Relaxed structures: PtAu4Ag

Films of PtAu4Ag were cut with (010) or (110) faces. Each has the bulk's composition, and bare surfaces. Indices refer to the conventional cell of the ordered crystal (Cmc21). The in-plane lattice was held at the bulk's, and all atoms relaxed.

The (010) surface of PtAu4Ag (Cmc21), 14.8 Å film, relaxed in r2SCAN:
24
Lattice="9.5708 0 0 0 2.8754 0 0 0 26.912" pbc="T T F"
Au 0.125 1.438 6.681
Au 2.577 0 7.136
Ag 7.154 0 7.137
Pt 4.8 1.438 8.042
Au 9.528 0 9.106
Au 7.116 1.438 9.645
Au 2.367 1.438 9.708
Au 4.748 0 10.506
Pt 9.542 1.438 11.489
Ag 2.359 0 12.197
Au 7.194 0 12.185
Au 4.79 1.438 13.006
Au 0.005 0 13.906
Au 2.409 1.438 14.727
Ag 7.145 1.438 14.715
Pt 4.757 0 15.423
Au 9.533 1.438 16.406
Au 7.153 0 17.204
Au 2.331 0 17.267
Au 4.743 1.438 17.806
Pt 0.015 0 18.87
Ag 2.368 1.438 19.775
Au 7.363 1.438 19.776
Au 4.911 0 20.231

The (110) surface of PtAu4Ag (Cmc21), 8.4 Å film, relaxed in r2SCAN:
36
Lattice="9.5708 0 0 0 7.5744 0 0 0 21.0692" pbc="T T F"
Au 2.374 0.964 6.86
Ag 7.171 3.864 6.881
Au 4.731 2.479 7.002
Pt 0.012 2.332 7.115
Au 7.158 1.157 7.516
Au 4.772 7.294 7.588
Au 9.569 7.256 7.599
Au 2.436 5.851 7.7
Ag 2.391 3.176 8.536
Au 9.548 4.652 8.468
Au 7.14 6.132 8.474
Pt 4.791 4.69 8.687
Ag 7.209 3.387 9.607
Au 2.434 0.403 9.696
Pt 0.058 1.843 9.68
Au 4.792 1.937 9.737
Au 7.246 0.718 10.529
Au 2.461 5.224 10.54
Au 0.05 6.718 10.507
Au 4.836 6.799 10.562
Au 0.006 4.005 11.332
Pt 4.844 4.099 11.389
Au 7.219 5.539 11.374
Ag 2.423 2.555 11.462
Pt 0.006 1.252 12.382
Ag 7.177 2.766 12.534
Au 4.762 1.29 12.601
Au 2.355 7.385 12.595
Au 7.222 0.091 13.369
Au 9.557 6.222 13.481
Au 4.783 6.26 13.47
Au 2.373 4.785 13.553
Pt 4.797 3.61 13.954
Au 9.516 3.463 14.067
Ag 2.386 2.078 14.188
Au 7.159 4.978 14.209

The (110) surface of PtAu4Ag (Cmc21), 8.4 Å film, relaxed in PBEsol:
36
Lattice="9.4665 0 0 0 7.5126 0 0 0 21.0692" pbc="T T F"
Au 2.354 0.941 6.818
Au 4.69 2.451 6.981
Ag 7.087 3.867 7.017
Pt 0.017 2.335 7.115
Au 7.094 1.204 7.746
Au 2.414 5.783 7.655
Au 0.012 7.219 7.683
Au 4.731 7.244 7.66
Ag 2.371 3.127 8.476
Au 9.457 4.61 8.538
Au 7.078 6.108 8.635
Pt 4.741 4.633 8.682
Au 2.388 0.372 9.588
Pt 0.03 1.855 9.676
Au 4.742 1.916 9.691
Ag 7.118 3.406 9.728
Au 2.414 5.15 10.438
Au 0.029 6.682 10.522
Au 4.762 6.724 10.547
Au 7.147 0.743 10.631
Ag 2.385 2.488 11.341
Au 0.009 3.977 11.378
Pt 4.764 4.038 11.393
Au 7.121 5.522 11.481
Pt 0.008 1.26 12.387
Au 2.345 7.298 12.434
Au 4.724 1.283 12.531
Ag 7.104 2.767 12.593
Au 2.361 4.689 13.323
Au 7.148 0.11 13.414
Au 4.745 6.187 13.386
Au 9.464 6.162 13.409
Pt 4.75 3.559 13.954
Ag 2.354 2.026 14.052
Au 9.423 3.443 14.088
Au 7.087 4.953 14.251
